Relaxed structures from a DFT study of interstitial Cr in Sc2O3 (Ia-3)

They can include metastable forms and reference structures, such as a clean host or a free molecule. Learned potentials proposed many of the starting structures, and made any amorphous part.

A periodic cell (CrO48Sc32, charge +5, atomic moments summing to 0.9 μB), relaxed in r2SCAN:
81
Lattice="0 0 -9.8336 0 9.8336 0 9.8336 0 0" pbc="T T T"
Sc 0.044 0.04 -9.829
Sc 4.583 4.973 -9.743
O 6.379 3.678 -8.986
O 3.5 1.267 -8.877
O 1.392 6.255 -8.863
O 8.502 8.55 -8.808
O 8.887 1.386 -8.551
O 0.94 3.563 -8.601
O 8.444 5.458 -8.642
O 6.053 6.231 -8.649
O 4.007 8.411 -8.572
O 6.184 0.945 -8.451
O 3.607 3.922 -8.377
O 1.31 8.925 -8.426
Sc 4.867 2.395 -7.675
Sc 0.114 7.507 -7.642
Sc 2.8 0.009 -7.34
Sc 7.72 0.05 -7.309
Sc 2.095 4.913 -7.323
Sc 6.99 4.948 -7.098
Sc 0.001 2.471 -7.05
Sc 4.893 7.425 -7.013
O 1.281 0.957 -6.315
O 8.549 4.021 -6.275
O 3.623 5.879 -6.342
O 6.197 8.918 -6.317
O 3.965 1.403 -6.202
O 5.85 3.528 -6.242
O 0.933 6.319 -6.2
O 8.894 8.473 -6.195
O 8.448 1.323 -5.856
O 1.383 3.635 -5.869
O 3.529 8.546 -5.865
O 6.261 6.248 -5.801
Sc 4.894 0.022 -4.914
Sc 9.83 0.023 -4.923
Sc 2.444 2.117 -4.919
Sc 7.359 2.774 -4.924
Sc 0.056 4.924 -4.918
Sc 4.833 4.919 -4.925
Sc 2.444 7.056 -4.92
Sc 7.361 7.787 -4.92
O 6.276 1.321 -3.984
O 3.503 3.637 -3.973
O 8.463 6.249 -4.042
O 1.362 8.546 -3.973
O 0.923 1.405 -3.639
O 8.871 3.529 -3.606
O 6.176 4.017 -3.568
O 3.954 6.311 -3.637
O 5.824 8.466 -3.641
O 3.61 0.956 -3.524
O 1.266 5.883 -3.496
O 8.526 8.919 -3.525
Sc 4.885 2.47 -2.795
Sc 9.822 7.427 -2.823
Sc 7.732 4.949 -2.745
Sc 2.089 0.011 -2.498
Sc 7.002 0.042 -2.531
Sc 2.787 4.908 -2.514
Sc 0.022 2.398 -2.168
Sc 4.784 7.49 -2.19
O 1.271 3.927 -1.459
O 8.538 0.946 -1.393
O 3.581 8.915 -1.416
O 5.832 1.383 -1.293
O 0.881 8.414 -1.267
O 3.944 3.559 -1.241
O 6.265 5.473 -1.209
O 8.666 6.24 -1.198
O 1.385 1.267 -0.963
O 3.484 6.25 -0.973
O 6.222 8.551 -1.025
O 8.325 3.678 -0.875
Sc 0.293 4.98 -0.092
Sc 4.842 0.037 -0.013
Sc 7.361 1.914 -0.005
Sc 2.441 2.731 -0.005
Cr 7.354 4.857 -0.01
Sc 7.363 7.399 -0.001
Sc 2.442 7.783 -0.003

A periodic cell (CrO48Sc32, charge +4, atomic moments summing to 1.8 μB), relaxed in r2SCAN:
81
Lattice="0 0 -9.8336 0 9.8336 0 9.8336 0 0" pbc="T T T"
O 8.476 8.56 -8.988
O 3.505 1.294 -8.899
O 1.403 6.225 -8.94
O 6.576 3.592 -8.724
O 1.004 3.531 -8.619
O 5.874 6.336 -8.584
O 3.968 8.448 -8.562
O 8.72 1.562 -8.542
O 3.657 4.04 -8.499
O 8.578 5.916 -8.466
O 1.283 8.937 -8.496
O 6.236 1.156 -8.17
Sc 0.056 7.393 -7.772
Sc 4.648 2.492 -7.675
Cr 7.362 2.447 -7.396
Sc 2.124 4.973 -7.423
Sc 7.067 5.164 -7.393
Sc 7.696 9.578 -7.442
Sc 2.787 9.8 -7.386
Sc 0.242 2.455 -7.138
Sc 4.868 7.365 -7.047
O 8.492 3.775 -6.603
O 6.18 8.843 -6.352
O 1.241 0.903 -6.322
O 6.018 3.334 -6.259
O 3.636 5.826 -6.318
O 3.897 1.402 -6.195
O 0.948 6.324 -6.248
O 8.879 8.432 -6.234
O 8.143 1.336 -6.088
O 1.407 3.642 -5.916
O 3.522 8.543 -5.876
O 6.284 6.189 -5.835
Sc 2.43 2.113 -4.893
Sc 4.892 4.928 -4.898
Sc 0.065 4.955 -4.935
Sc 2.469 7.03 -4.948
Sc 7.355 7.721 -4.907
Sc 0.014 9.779 -4.921
Sc 4.901 9.825 -4.929
Sc 7.361 2.783 -4.697
O 8.464 6.205 -4.05
O 3.516 3.623 -3.996
O 1.373 8.552 -4.028
O 6.308 1.272 -3.928
O 0.9 1.373 -3.672
O 8.938 3.552 -3.707
O 3.993 6.298 -3.659
O 1.294 5.849 -3.579
O 5.848 8.45 -3.647
O 8.534 8.893 -3.55
O 3.618 0.938 -3.546
O 6.191 3.972 -3.521
Sc 4.872 2.446 -2.809
Sc 0.007 7.379 -2.846
Sc 2.109 0.004 -2.497
Sc 2.815 4.93 -2.487
Sc 7.737 4.975 -2.509
Sc 7.02 9.793 -2.461
Sc 0.051 2.486 -2.167
Sc 4.919 7.387 -2.14
O 8.567 0.966 -1.458
O 1.305 3.998 -1.435
O 6.22 5.873 -1.433
O 3.631 8.918 -1.404
O 5.822 1.388 -1.257
O 4.015 3.558 -1.308
O 8.907 6.322 -1.338
O 0.933 8.467 -1.327
O 1.404 1.306 -0.987
O 8.454 3.665 -1.041
O 3.548 6.22 -0.959
O 6.287 8.562 -0.925
Sc 7.405 2.166 -0.265
Sc 2.48 2.822 -0.088
Sc 0.023 4.95 -0.057
Sc 4.906 4.987 -0.06
Sc 7.394 7.039 -0.077
Sc 0.029 9.829 -0.09
Sc 2.457 7.738 -0.036
Sc 4.852 9.814 -0.044

A periodic cell (CrO48Sc32, charge +4, atomic moments summing to 1.8 μB), relaxed in r2SCAN:
81
Lattice="0 0 -9.8336 0 9.8336 0 9.8336 0 0" pbc="T T T"
O 3.514 1.301 -8.926
O 6.291 3.636 -8.924
O 8.416 8.539 -8.908
O 1.306 6.114 -8.713
O 8.894 1.365 -8.583
O 5.841 6.316 -8.573
O 3.969 8.453 -8.561
O 6.203 0.943 -8.481
O 0.657 3.667 -8.533
O 3.644 3.915 -8.523
O 1.299 8.951 -8.488
O 8.573 5.807 -8.376
Sc 4.943 2.409 -7.75
Sc 9.829 7.629 -7.754
Sc 2.831 0.017 -7.393
Sc 7.672 0.014 -7.396
Sc 2.472 4.93 -7.39
Sc 6.856 4.93 -7.396
Cr 9.823 4.933 -7.407
Sc 9.831 2.232 -7.042
Sc 4.943 7.454 -7.039
O 8.579 4.051 -6.424
O 1.296 0.909 -6.301
O 3.645 5.949 -6.266
O 0.655 6.187 -6.269
O 6.205 8.918 -6.309
O 3.97 1.412 -6.228
O 5.841 3.547 -6.218
O 8.897 8.494 -6.21
O 1.318 3.735 -6.083
O 8.417 1.323 -5.886
O 6.294 6.226 -5.87
O 3.517 8.565 -5.867
Sc 4.902 0.009 -4.926
Sc 9.808 0.019 -4.88
Sc 2.473 2.124 -4.938
Sc 7.304 2.776 -4.915
Sc 4.944 4.952 -4.879
Sc 2.503 7.095 -4.861
Sc 7.364 7.732 -4.921
Sc 0.025 4.873 -4.67
O 6.29 1.301 -4.002
O 3.479 3.673 -4.044
O 8.444 6.186 -3.979
O 1.372 8.564 -3.994
O 0.934 1.437 -3.664
O 8.825 3.485 -3.657
O 3.599 0.967 -3.562
O 3.954 6.348 -3.626
O 5.84 8.454 -3.642
O 6.166 3.977 -3.532
O 1.295 5.902 -3.515
O 8.524 8.91 -3.535
Sc 4.893 2.447 -2.834
Sc 9.799 7.442 -2.821
Sc 2.103 0.02 -2.482
Sc 7 0.016 -2.478
Sc 2.827 4.931 -2.48
Sc 7.641 4.934 -2.48
Sc 9.797 2.422 -2.142
Sc 4.89 7.421 -2.126
O 1.293 3.962 -1.457
O 8.525 0.954 -1.422
O 6.161 5.889 -1.428
O 3.595 8.903 -1.397
O 5.839 1.412 -1.316
O 3.951 3.516 -1.331
O 8.827 6.379 -1.307
O 0.935 8.43 -1.299
O 1.368 1.299 -0.966
O 8.441 3.677 -0.985
O 6.288 8.56 -0.956
O 3.473 6.193 -0.914
Sc 0.025 4.989 -0.303
Sc 9.808 0.009 -0.078
Sc 2.493 2.772 -0.098
Sc 4.94 4.912 -0.079
Sc 4.901 0.022 -0.032
Sc 7.362 2.131 -0.038
Sc 7.304 7.084 -0.046
Sc 2.474 7.748 -0.025

A periodic cell (CrO48Sc32, charge +3, atomic moments summing to 2.7 μB), relaxed in r2SCAN:
81
Lattice="0 0 -9.8336 0 9.8336 0 9.8336 0 0" pbc="T T T"
O 3.503 1.288 -8.888
O 1.404 6.222 -8.917
O 8.472 8.569 -8.948
O 6.487 3.605 -8.749
O 0.996 3.525 -8.579
O 5.878 6.341 -8.558
O 8.752 1.565 -8.537
O 3.654 4.025 -8.479
O 3.974 8.442 -8.541
O 1.286 8.932 -8.468
O 8.574 5.907 -8.448
O 6.234 1.095 -8.284
Sc 4.712 2.476 -7.702
Sc 0.048 7.391 -7.747
Cr 7.383 2.459 -7.387
Sc 2.126 4.957 -7.404
Sc 7.065 5.128 -7.374
Sc 7.699 9.625 -7.399
Sc 2.8 9.8 -7.366
Sc 0.219 2.449 -7.068
Sc 4.875 7.364 -7.021
O 8.528 3.822 -6.493
O 1.276 0.9 -6.293
O 3.64 5.823 -6.3
O 6.187 8.848 -6.324
O 3.933 1.398 -6.192
O 6.02 3.348 -6.239
O 0.954 6.314 -6.23
O 8.884 8.416 -6.211
O 8.277 1.313 -6.022
O 1.428 3.636 -5.883
O 3.524 8.537 -5.854
O 6.288 6.185 -5.824
Sc 2.449 2.099 -4.881
Sc 0.045 4.934 -4.935
Sc 4.904 4.915 -4.886
Sc 2.464 7.022 -4.924
Sc 7.362 7.713 -4.893
Sc 4.909 9.823 -4.916
Sc 9.832 9.798 -4.912
Sc 7.395 2.776 -4.717
O 3.527 3.618 -3.978
O 8.464 6.199 -4.028
O 1.375 8.547 -4.004
O 6.315 1.268 -3.938
O 8.941 3.553 -3.656
O 0.906 1.379 -3.647
O 1.294 5.841 -3.56
O 3.999 6.289 -3.638
O 5.848 8.441 -3.628
O 3.623 0.93 -3.531
O 6.205 3.963 -3.509
O 8.536 8.888 -3.535
Sc 4.884 2.443 -2.802
Sc 0.008 7.375 -2.828
Sc 2.102 0.002 -2.473
Sc 2.817 4.924 -2.466
Sc 7.742 4.967 -2.484
Sc 7.019 9.792 -2.456
Sc 0.043 2.479 -2.131
Sc 4.918 7.383 -2.112
O 8.555 0.958 -1.432
O 1.304 3.995 -1.406
O 6.224 5.871 -1.407
O 3.631 8.915 -1.383
O 5.817 1.368 -1.28
O 4.018 3.549 -1.289
O 8.914 6.315 -1.312
O 0.929 8.466 -1.304
O 1.401 1.306 -0.959
O 8.443 3.656 -1
O 3.552 6.21 -0.935
O 6.296 8.556 -0.912
Sc 7.367 2.143 -0.222
Sc 2.475 2.82 -0.055
Sc 0.022 0.013 -0.049
Sc 0.018 4.934 -0.021
Sc 4.93 4.964 -0.028
Sc 7.402 7.039 -0.047
Sc 2.459 7.74 -0.016
Sc 4.88 9.821 -0.005

A periodic cell (CrO48Sc32, charge +2, atomic moments summing to 1.7 μB), relaxed in r2SCAN:
81
Lattice="0 0 -9.8336 0 9.8336 0 9.8336 0 0" pbc="T T T"
Sc 7.41 2.108 -9.82
Sc 0.021 4.919 -9.826
Sc 2.48 7.728 -9.806
Sc 7.379 7.041 -9.723
O 3.56 1.281 -8.928
O 6.314 3.626 -8.946
O 1.407 6.207 -8.907
O 8.454 8.555 -8.886
O 8.925 1.383 -8.551
O 0.942 3.533 -8.565
O 5.84 6.276 -8.578
O 4.025 8.446 -8.567
O 6.234 0.937 -8.46
O 3.645 3.984 -8.486
O 1.313 8.894 -8.451
O 8.564 5.854 -8.438
Sc 4.929 2.454 -7.753
Sc 0.034 7.375 -7.735
Sc 7.754 0.017 -7.382
Sc 2.117 4.9 -7.396
Sc 7.034 4.878 -7.409
Sc 2.837 9.828 -7.392
Sc 4.917 7.35 -7.056
Sc 0.024 2.442 -7.035
O 6.222 8.871 -6.354
O 1.306 0.91 -6.305
O 8.551 3.956 -6.33
O 3.639 5.833 -6.336
O 4.012 1.361 -6.224
O 5.865 3.51 -6.239
O 0.927 6.283 -6.22
O 8.946 8.453 -6.212
O 1.393 3.615 -5.864
O 6.334 6.175 -5.907
O 3.545 8.52 -5.883
O 8.473 1.269 -5.845
Sc 7.409 7.686 -5.066
Sc 7.377 2.785 -4.968
Sc 4.933 4.897 -4.95
Sc 2.471 6.999 -4.98
Sc 4.934 9.803 -4.962
Sc 2.479 2.086 -4.942
Sc 0.004 4.877 -4.946
Sc 0.039 9.826 -4.921
O 6.304 1.265 -4.033
O 3.542 3.607 -4.012
O 1.447 8.536 -3.985
O 8.362 6.202 -3.873
O 8.903 3.475 -3.654
O 3.96 6.3 -3.666
O 3.653 0.901 -3.555
O 0.964 1.38 -3.634
O 1.307 5.804 -3.576
O 5.983 8.318 -3.618
O 6.212 3.932 -3.546
O 8.556 8.758 -3.416
Sc 4.904 2.44 -2.843
Sc 0.209 7.343 -2.809
Sc 2.133 0.026 -2.463
Sc 7.054 0.154 -2.486
Sc 7.735 4.741 -2.471
Sc 2.815 4.869 -2.497
Cr 7.395 7.365 -2.477
Sc 0.05 2.452 -2.114
Sc 4.737 7.392 -2.146
O 6.23 5.974 -1.544
O 8.575 0.962 -1.407
O 1.299 3.994 -1.402
O 3.64 8.927 -1.378
O 5.884 1.419 -1.3
O 3.99 3.517 -1.324
O 8.803 6.411 -1.337
O 0.994 8.425 -1.288
O 6.42 8.524 -1.084
O 3.508 6.194 -0.973
O 1.412 1.288 -0.947
O 8.482 3.628 -0.924
Sc 4.948 0.017 -0.01
Sc 2.474 2.809 -0.018
Sc 4.916 4.905 -0.035
Sc 0.024 9.833 -0.008

A periodic cell (CrO48Sc32, charge +2, atomic moments summing to 3.5 μB), relaxed in r2SCAN:
81
Lattice="0 0 -9.8336 0 9.8336 0 9.8336 0 0" pbc="T T T"
Sc 4.926 0.025 -9.823
Sc 7.401 2.12 -9.815
Sc 2.468 7.733 -9.812
Sc 7.346 7.058 -9.681
O 3.523 1.302 -8.886
O 6.314 3.633 -8.937
O 1.396 6.206 -8.924
O 8.456 8.551 -8.88
O 8.922 1.382 -8.561
O 0.934 3.538 -8.582
O 5.832 6.277 -8.569
O 4.001 8.445 -8.552
O 3.646 3.994 -8.493
O 1.307 8.894 -8.457
O 6.223 0.959 -8.438
O 8.553 5.864 -8.449
Sc 4.919 2.459 -7.74
Sc 0.044 7.372 -7.741
Sc 7.748 0.026 -7.391
Sc 2.122 4.903 -7.407
Sc 7.038 4.869 -7.401
Sc 2.829 9.825 -7.383
Sc 0.034 2.436 -7.049
Sc 4.907 7.354 -7.049
O 8.561 3.935 -6.352
O 1.305 0.899 -6.297
O 3.645 5.832 -6.333
O 6.232 8.863 -6.342
O 4.018 1.358 -6.208
O 5.866 3.513 -6.228
O 0.953 6.284 -6.237
O 8.953 8.453 -6.222
O 8.472 1.26 -5.853
O 1.43 3.594 -5.905
O 6.331 6.178 -5.911
O 3.558 8.522 -5.867
Sc 7.44 7.672 -5.111
Sc 7.386 2.773 -4.973
Sc 0.027 4.87 -4.967
Sc 2.487 6.995 -4.977
Sc 4.938 9.808 -4.951
Sc 2.484 2.086 -4.94
Sc 4.935 4.906 -4.941
Sc 0.039 9.829 -4.92
O 6.315 1.262 -4.008
O 3.549 3.609 -4.009
O 8.476 6.132 -4.036
O 1.446 8.532 -3.997
O 8.911 3.454 -3.665
O 3.977 6.307 -3.652
O 0.964 1.378 -3.636
O 1.338 5.794 -3.585
O 5.995 8.32 -3.586
O 3.66 0.898 -3.546
O 6.22 3.94 -3.544
O 8.546 8.731 -3.427
Sc 4.906 2.446 -2.84
Sc 0.215 7.325 -2.844
Sc 2.125 0.019 -2.466
Sc 7.761 4.741 -2.515
Sc 2.826 4.875 -2.491
Cr 7.392 7.364 -2.479
Sc 7.027 0.152 -2.439
Sc 0.047 2.447 -2.116
Sc 4.741 7.406 -2.113
O 6.241 5.997 -1.529
O 8.566 0.954 -1.41
O 1.292 3.997 -1.411
O 8.791 6.41 -1.371
O 3.615 8.935 -1.371
O 5.875 1.44 -1.29
O 3.99 3.517 -1.32
O 0.978 8.421 -1.303
O 3.511 6.196 -0.961
O 1.404 1.285 -0.949
O 8.47 3.631 -0.948
O 6.308 8.598 -0.917
Sc 2.466 2.809 -0.019
Sc 0.014 4.92 -0.006
Sc 4.915 4.899 -0.034
Sc 0.019 9.822 -0.016

A periodic cell (CrO48Sc32, charge +6), relaxed in r2SCAN:
81
Lattice="0 0 -9.8336 0 9.8336 0 9.8336 0 0" pbc="T T T"
O 8.468 8.597 -8.988
O 3.509 1.285 -8.906
O 1.41 6.231 -8.936
O 6.626 3.546 -8.664
O 1.018 3.532 -8.633
O 5.891 6.319 -8.595
O 3.968 8.438 -8.569
O 8.629 1.701 -8.489
O 3.674 4.048 -8.497
O 8.6 5.941 -8.472
O 1.282 8.941 -8.507
O 6.242 1.163 -8.093
Sc 0.076 7.408 -7.765
Sc 4.588 2.476 -7.695
Cr 7.32 2.418 -7.354
Sc 2.131 4.986 -7.426
Sc 7.114 5.208 -7.421
Sc 7.67 9.519 -7.42
Sc 2.776 9.784 -7.389
Sc 0.283 2.481 -7.148
Sc 4.854 7.347 -7.06
O 8.46 3.721 -6.654
O 6.168 8.81 -6.356
O 1.215 0.904 -6.336
O 6.071 3.167 -6.279
O 3.638 5.822 -6.313
O 3.883 1.412 -6.196
O 0.954 6.336 -6.245
O 8.874 8.438 -6.224
O 8.064 1.34 -6.101
O 1.396 3.653 -5.922
O 3.522 8.545 -5.886
O 6.305 6.142 -5.845
Sc 2.423 2.121 -4.881
Sc 0.094 4.979 -4.906
Sc 4.867 4.968 -4.863
Sc 2.472 7.043 -4.948
Sc 7.358 7.704 -4.891
Sc 0.046 9.754 -4.895
Sc 4.889 9.812 -4.92
Sc 7.387 2.757 -4.62
O 8.475 6.207 -4.051
O 3.513 3.631 -4.001
O 1.389 8.55 -4.019
O 6.324 1.256 -3.914
O 0.897 1.372 -3.67
O 8.957 3.558 -3.705
O 3.989 6.311 -3.658
O 3.622 0.944 -3.55
O 1.301 5.866 -3.57
O 5.852 8.446 -3.65
O 6.193 3.966 -3.542
O 8.539 8.891 -3.543
Sc 4.861 2.448 -2.809
Sc 0.012 7.382 -2.839
Sc 2.119 0.006 -2.503
Sc 2.806 4.935 -2.49
Sc 7.735 5.002 -2.514
Sc 7.03 9.776 -2.454
Sc 0.064 2.487 -2.164
Sc 4.915 7.394 -2.149
O 8.567 0.98 -1.431
O 1.304 3.998 -1.442
O 6.215 5.88 -1.443
O 3.628 8.912 -1.418
O 4.019 3.567 -1.314
O 8.907 6.333 -1.337
O 0.942 8.462 -1.331
O 5.813 1.393 -1.247
O 1.411 1.304 -0.987
O 8.442 3.69 -1.048
O 3.539 6.223 -0.972
O 6.281 8.563 -0.927
Sc 7.393 2.201 -0.318
Sc 2.481 2.825 -0.113
Sc 0.044 4.968 -0.072
Sc 4.878 5.016 -0.087
Sc 7.396 7.056 -0.093
Sc 0.054 9.799 -0.126
Sc 4.829 9.791 -0.074
Sc 2.459 7.732 -0.041

A periodic cell (CrO48Sc32, charge +5, atomic moments summing to 0.9 μB), relaxed in r2SCAN:
81
Lattice="0 0 -9.8336 0 9.8336 0 9.8336 0 0" pbc="T T T"
O 8.466 8.579 -8.983
O 3.513 1.291 -8.896
O 1.402 6.227 -8.937
O 6.623 3.564 -8.696
O 1.022 3.532 -8.626
O 5.88 6.32 -8.586
O 3.966 8.44 -8.565
O 8.684 1.628 -8.53
O 3.677 4.039 -8.492
O 8.582 5.924 -8.462
O 1.279 8.941 -8.499
O 6.253 1.179 -8.132
Sc 0.06 7.4 -7.767
Sc 4.63 2.481 -7.669
Cr 7.364 2.452 -7.394
Sc 2.131 4.978 -7.428
Sc 7.079 5.19 -7.391
Sc 7.682 9.563 -7.43
Sc 2.783 9.788 -7.387
Sc 0.276 2.46 -7.149
Sc 4.861 7.359 -7.05
O 8.488 3.747 -6.658
O 6.173 8.836 -6.356
O 1.23 0.898 -6.326
O 6.053 3.278 -6.27
O 3.638 5.823 -6.316
O 3.887 1.401 -6.192
O 0.952 6.327 -6.248
O 8.875 8.445 -6.229
O 8.114 1.362 -6.106
O 1.402 3.643 -5.922
O 3.522 8.542 -5.88
O 6.29 6.178 -5.834
Sc 2.427 2.113 -4.884
Sc 4.881 4.948 -4.882
Sc 0.082 4.965 -4.92
Sc 2.471 7.034 -4.948
Sc 7.357 7.716 -4.9
Sc 0.034 9.765 -4.903
Sc 4.894 9.818 -4.924
Sc 7.356 2.766 -4.662
O 8.47 6.205 -4.055
O 3.513 3.625 -3.999
O 1.381 8.548 -4.021
O 6.313 1.26 -3.922
O 0.899 1.374 -3.669
O 8.94 3.551 -3.714
O 3.99 6.301 -3.657
O 1.296 5.854 -3.574
O 5.849 8.445 -3.648
O 3.618 0.939 -3.545
O 6.186 3.969 -3.526
O 8.536 8.892 -3.546
Sc 4.862 2.445 -2.809
Sc 0.005 7.378 -2.839
Sc 2.109 0.005 -2.496
Sc 2.809 4.929 -2.488
Sc 7.735 4.99 -2.515
Sc 7.021 9.778 -2.46
Sc 0.058 2.489 -2.17
Sc 4.915 7.389 -2.143
O 8.566 0.971 -1.451
O 1.302 3.996 -1.438
O 6.216 5.875 -1.435
O 3.625 8.916 -1.409
O 5.814 1.386 -1.256
O 4.018 3.561 -1.311
O 8.904 6.324 -1.334
O 0.931 8.466 -1.325
O 1.405 1.307 -0.983
O 8.443 3.676 -1.048
O 3.54 6.219 -0.964
O 6.283 8.561 -0.924
Sc 7.399 2.175 -0.306
Sc 2.485 2.822 -0.099
Sc 0.03 4.955 -0.06
Sc 4.885 5.003 -0.075
Sc 7.395 7.046 -0.08
Sc 0.035 9.818 -0.101
Sc 4.837 9.8 -0.059
Sc 2.451 7.734 -0.036

A periodic cell (CrO96Sc64, charge +4, atomic moments summing to 1.8 μB), relaxed in r2SCAN:
161
Lattice="-9.8336 -9.8336 0 -9.8336 0 -9.8336 0 -9.8336 -9.8336" pbc="T T T"
Sc -14.746 -14.751 -19.657
O -11.208 -11.126 -18.776
O -13.807 -13.353 -18.378
O -16.03 -15.683 -18.277
Sc -12.638 -14.762 -17.202
Sc -11.966 -10.095 -17.227
Sc -14.773 -12.332 -16.862
Sc -9.59 -7.39 -16.915
O -13.486 -10.821 -16.159
O -16.048 -13.817 -16.13
O -8.572 -8.937 -16.124
O -15.715 -18.276 -16.023
O -13.816 -16.152 -16.028
O -10.78 -11.238 -16.031
O -11.496 -8.498 -15.889
O -18.274 -16.037 -15.698
O -13.368 -13.477 -15.68
Sc -12.292 -16.868 -14.753
Sc -14.747 -14.761 -14.746
Sc -19.607 -14.712 -14.719
Sc -17.203 -12.637 -14.74
Sc -12.317 -11.974 -14.718
Sc -14.772 -9.858 -14.73
Sc -9.808 -9.899 -14.708
Sc -4.922 -9.83 -14.743
Sc -7.364 -7.739 -14.715
O -13.366 -18.386 -13.78
O -16.158 -16.049 -13.796
O -11.223 -13.457 -13.812
O -8.457 -11.121 -13.825
O -13.358 -8.571 -13.764
O -10.77 -16.135 -13.472
O -13.822 -11.232 -13.462
O -8.937 -8.458 -13.473
O -10.745 -6.303 -13.495
O -18.385 -13.834 -13.365
O -8.543 -13.805 -13.358
O -15.703 -13.361 -13.45
O -11.129 -10.77 -13.362
O -13.468 -15.699 -13.345
O -6.222 -8.896 -13.344
Sc -14.763 -17.206 -12.648
Sc -9.831 -12.303 -12.633
Sc -16.851 -14.756 -12.292
Sc -11.95 -14.73 -12.326
Sc -12.641 -9.855 -12.252
Sc -2.825 -9.867 -12.303
Sc -7.741 -9.83 -12.284
Sc -11.932 -4.886 -12.273
Sc -9.8 -17.186 -11.973
Sc -14.761 -12.284 -11.944
Sc -4.918 -12.3 -11.93
Sc -9.829 -7.381 -11.928
O -11.111 -18.722 -11.249
O -8.548 -15.68 -11.226
O -13.463 -13.817 -11.216
O -16.049 -10.782 -11.218
O -6.208 -10.753 -11.213
O -11.124 -8.888 -11.232
O -8.537 -5.857 -11.232
O -10.77 -13.353 -11.116
O -18.747 -11.215 -11.115
O -8.89 -11.225 -11.127
O -13.822 -8.452 -11.106
O -4.012 -8.449 -11.079
O -5.821 -6.295 -11.104
O -10.769 -3.525 -11.134
O -11.233 -16.014 -10.813
O -16.134 -13.466 -10.752
O -6.309 -13.453 -10.777
O -13.369 -11.129 -10.767
O -8.434 -8.538 -10.78
O -11.227 -6.2 -10.796
O -3.543 -11.109 -10.728
Sc -2.434 -7.694 -10.073
Sc -7.341 -16.864 -9.852
Sc -14.782 -14.688 -9.868
Sc -12.276 -12.612 -9.86
Sc -4.987 -9.876 -9.861
Sc -7.395 -7.014 -9.862
Sc -9.819 -14.728 -9.848
Sc -7.39 -11.95 -9.837
Sc -17.209 -11.931 -9.827
Sc -14.754 -9.829 -9.819
Sc -9.845 -9.826 -9.831
Sc -12.301 -7.718 -9.824
Sc -9.837 -4.924 -9.834
Sc -12.297 -2.833 -9.844
O -8.442 -13.464 -8.897
O -11.225 -11.109 -8.897
O -16.156 -8.549 -8.881
O -6.316 -8.548 -8.879
O -13.357 -6.201 -8.894
O -8.44 -3.621 -8.901
O -3.269 -6.255 -8.689
O -8.855 -16.153 -8.571
O -8.879 -6.311 -8.554
O -13.812 -13.347 -8.546
O -15.704 -11.236 -8.53
O -5.858 -11.222 -8.54
O -10.777 -8.435 -8.55
O -1.109 -8.284 -8.511
O -6.19 -5.813 -8.454
O -11.105 -13.766 -8.422
O -8.545 -10.77 -8.447
O -13.474 -8.896 -8.432
O -11.118 -3.971 -8.445
O -8.559 -0.908 -8.45
O -3.579 -8.692 -8.153
Sc -9.82 -12.255 -7.716
Sc -14.748 -7.374 -7.713
Sc -5.173 -7.357 -7.661
Sc -9.804 -2.486 -7.744
Sc -7.698 -14.72 -7.391
Sc -7.061 -9.866 -7.353
Sc -16.847 -9.845 -7.371
Sc -11.956 -9.824 -7.374
Cr -2.466 -7.384 -7.368
Sc -7.747 -4.908 -7.372
Sc -2.789 -4.665 -7.354
Sc -9.846 -7.38 -7.03
Sc -4.954 -2.435 -7.001
O -1.348 -6.059 -6.579
O -13.476 -10.783 -6.298
O -8.564 -8.904 -6.301
O -11.12 -5.857 -6.311
O -6.2 -4.012 -6.293
O -8.902 -13.364 -6.204
O -10.787 -11.234 -6.198
O -5.906 -8.434 -6.174
O -3.819 -6.477 -6.229
O -8.89 -3.516 -6.215
O -11.236 -8.552 -5.85
O -8.437 -6.205 -5.862
O -6.316 -11.123 -5.847
O -3.55 -3.631 -5.805
O -6.32 -1.3 -5.842
Sc -12.298 -11.922 -4.9
Sc -9.846 -9.837 -4.921
Sc -7.417 -7.723 -4.893
Sc -9.838 -4.924 -4.925
Sc -4.953 -4.907 -4.868
Sc -7.383 -2.823 -4.916
Sc -2.488 -7.054 -4.669
O -8.45 -11.134 -3.966
O -6.313 -6.212 -3.975
O -1.383 -3.644 -4.015
O -8.902 -8.452 -3.621
O -5.843 -3.538 -3.629
O -3.99 -1.395 -3.609
O -11.135 -10.785 -3.508
O -6.21 -8.908 -3.519
O -3.647 -5.863 -3.494
Sc -9.841 -12.287 -2.814
Sc -4.957 -7.402 -2.771
Sc -7.724 -9.846 -2.463
Sc -7.033 -4.909 -2.448
O -3.624 -3.968 -1.402
O -5.856 -6.303 -1.289
O -8.445 -8.543 -0.936
Sc -9.805 -9.847 -0.043
